Crystal record: VTe3 (P21/m)

This crystal was modelled from TiTe3 (P21/m) by replacing Ti by Fe, then replacing Fe by V.

How was it computed?
rev-vdW-DF2: plane-wave DFT (VASP), gave the structure
r2SCAN+rVV10: meta-GGA DFT (VASP), at the rev-vdW-DF2 geometry
MS-PBEl: meta-GGA DFT (VASP), at the rev-vdW-DF2 geometry

Computing times, on virtual CPUs of a shared Intel Xeon server
Method | k-points | One run
rev-vdW-DF2 (VASP) | 7×11×4 | not given
r2SCAN+rVV10 (VASP) | 7×11×4 | not given
MS-PBEl (VASP) | 7×11×4 | not given
PBEsol+DMFT (w2dynamics) | 10×6×4 | 8.7 min on 8 CPUs
One run is the wall time to compute the 8-atom cell from scratch, at fixed geometry with those k-points, plus any analysis of its bands, orbitals and charges, which differs between methods. DMFT's k-points and times are for primitive cells, which can have fewer atoms, and one run covers its bands and all the iterations of its loop.

MS-PBEl is a meta-GGA “made simple”, meant for molecules on metals. The density of states is a broadened average over interpolated bands, and can be 20% or more from the value at the Fermi level itself. The spins were started parallel, and another order may lie lower.

What does the calculation predict?
Property | rev-vdW-DF2 | r2SCAN+rVV10 | MS-PBEl
Formation energy (eV/atom) | −0.189 | n/a | n/a
Spin moment per atom (μB) | 0.12 | 0.21 | 0.21
Volume per atom (Å³) | 26.17 | n/a | n/a
Density of states at E_F (states/eV per atom) | 0.56 | 0.50 | 0.49

It has no band gap in rev-vdW-DF2, and the states at the Fermi level are mainly V d and Te p. The hybrid HSE06 in the program VASP has no result, as it failed a test of convergence. Dynamical mean-field theory (PBEsol+DMFT in w2dynamics; U = 4.9 eV and J = 0.64 eV on V d; a static U of 2 eV on Te p) describes the paramagnet at 600 K. Such results depend on U and J, and some true Mott insulators stay metals. The paramagnet is a Fermi liquid. It has a mass enhancement of 1.9 and unscreened d moments of up to 0.8 μB.

Where are the atoms?
The crystal is monoclinic (P21/m). Its primitive cell in POSCAR format:
VTe3
1.0
6.1404 0 -0.3392
0 3.5541 0
-2.0184 0 9.7056
V Te
2 6
Direct
0.2517 0.75 0.3221
0.7483 0.25 0.6779
0.0673 0.75 0.8174
0.9327 0.25 0.1826
0.5992 0.75 0.8444
0.4008 0.25 0.1556
0.711 0.75 0.4621
0.289 0.25 0.5379